Relaxed structures: Zr2Ti4MoN7

Films of Zr2Ti4MoN7 were cut with (001) or (100) faces. Each has the bulk's composition, and bare surfaces. Indices refer to the conventional cell of the ordered crystal (C2/m). The in-plane lattice was held at the bulk's, and all atoms relaxed.

The (001) surface of Zr2Ti4MoN7 (C2/m), 13.5 Å film, relaxed in PBEsol:
28
Lattice="4.3411 0 0 -2.1706 4.8411 0 0 0 25.4818" pbc="T T F"
Zr -0.003 1.907 6.636
N 2.168 1.917 6.555
N -0.002 0.025 7.399
Ti 2.168 0.207 7.658
N -0.002 3.02 8.394
Ti 2.169 3.139 8.379
Mo -0.007 1.019 9.41
N 2.164 1.095 9.362
Ti 0.002 3.948 10.277
N 2.171 3.875 10.278
Ti 2.171 1.984 11.23
N 0 2.087 11.268
Zr 0 0.065 12.196
N 2.171 0.138 12.23
N 2.171 2.933 13.252
Zr 0 3.005 13.286
N 0 0.984 14.214
Ti 2.17 1.087 14.252
N 0 4.037 15.203
Ti 2.169 3.964 15.205
N 2.177 1.976 16.119
Mo 0.007 2.051 16.072
N 0.002 0.05 17.088
Ti 0.002 4.773 17.103
Ti 2.173 2.863 17.824
N 0.002 3.046 18.083
Zr 0.003 1.163 18.845
N 2.173 1.153 18.927

The (100) surface of Zr2Ti4MoN7 (C2/m), 9.6 Å film, relaxed in PBEsol:
28
Lattice="6.8323 0 0 0 4.3411 0 0 0 22.0084" pbc="T T F"
N 1.44 2.168 6.573
Ti 1.512 0.001 6.828
N 3.447 0 7.235
Zr 3.459 2.171 7.31
N 5.534 2.17 7.801
Ti 5.448 4.341 8.037
Mo 0.589 2.171 8.528
N 0.731 0.001 8.624
Ti 2.731 0 9.319
N 2.743 2.17 9.325
N 4.852 0 9.913
Zr 4.901 2.171 9.998
Ti 0.147 0 10.647
N 0.124 2.171 10.689
N 2.052 0 11.319
Ti 2.029 2.171 11.361
Zr 4.107 0 12.01
N 4.156 2.171 12.095
N 6.265 0 12.683
Ti 6.277 2.171 12.689
N 1.445 2.17 13.384
Mo 1.587 4.34 13.48
Ti 3.56 2.171 13.971
N 3.474 0 14.208
Zr 5.549 0 14.698
N 5.561 2.171 14.773
Ti 0.664 2.169 15.181
N 0.736 0.003 15.435
